Relaxed structures: Pb2SnTiS6

In Pb2SnTiS6, every Ti atom was replaced by Cr, Ge or Hf. Each began in the structure of Pb2SnTiS6, and the atoms and the lattice relaxed within its symmetry.

Pb2SnHfS6 (Amm2), held on the lattice of Pb2SnTiS6, relaxed in PBEsol (VASP):
{"group": "Amm2", "cell": {"a": 8.114, "b": 7.282, "c": 9.168}, "sites": [["Hf", "2a", 0, 0, 0.4699], ["Pb", "4c", 0.251, 0, 0.9255], ["S", "4c", 0.2565, 0, 0.6031], ["S", "4d", 0, 0.2477, 0.8107], ["S", "4e", 0.5, 0.2339, 0.8069], ["Sn", "2b", 0.5, 0, 0.4515]]}
